Monoclinic Co2PtNi3Si6 from first principles

The starting structure is that of NiSi (Pmmn), with 1/6 of the Ni replaced by Pt and 1/3 of the Ni replaced by Co in one ordered arrangement.

How was it computed?
The DFT code relaxed the cell in PBE, with the DFT code's soft PAW datasets, plane waves to 420 eV, Gaussian smearing of 0.1 eV. A copy was also relaxed with the machine-learned potential SevenNet-l3i5.

Computing times, on virtual CPUs of a shared Intel Xeon (Granite Rapids) server
Method | k-points | One run
PBE | 6×10×4 | 72 s on 4 CPUs
r2SCAN | 6×10×4 | 6.2 min on 1 CPU
SevenNet-l3i5 | n/a | under 1 s on 1 CPU
One run is the wall time to compute the 12-atom cell from scratch, at fixed geometry with those k-points, plus any analysis of its bands, orbitals and charges, which differs between methods.

The density of states is a broadened average over interpolated bands, and can be 20% or more from the value at the Fermi level itself. The properties listed below are for a state with no moment on Co or Ni. The k-mesh alone can make changes of about 3% in the density of states, so its trend here is hardly resolved.

Where are the atoms?
Monoclinic, Pm (No. 6), with a = 5.664 Å, b = 3.302 Å, c = 7.792 Å, β = 95.5°
Si 1a (0.904, 0, 0.064), 1b (0.278, 1/2, 0.127), 1a (0.555, 0, 0.703), 1b (0.935, 1/2, 0.765), 1a (0.232, 0, 0.389), 1b (0.611, 1/2, 0.447)
Co 1a (0.570, 0, 0.238), 1a (0.889, 0, 0.549)
Ni 1a (0.204, 0, 0.879), 1b (0.273, 1/2, 0.609), 1b (0.952, 1/2, 0.286)
Pt 1b (0.598, 1/2, 0.943)

What does the calculation predict?
Method | Formation energy (eV/atom) | Bulk modulus (GPa) | Density of states within 0.4 eV of E_F (states/eV per atom)
PBE | −0.480 | n/a | 0.28
SevenNet-l3i5 | −0.484 | 185 | n/a

The tight-binding model GFN1-xTB disagrees on the bulk modulus, giving 120 GPa.

What is known of its stability?
At 0 K, SevenNet-l3i5 finds no imaginary vibration in a supercell of 24 atoms.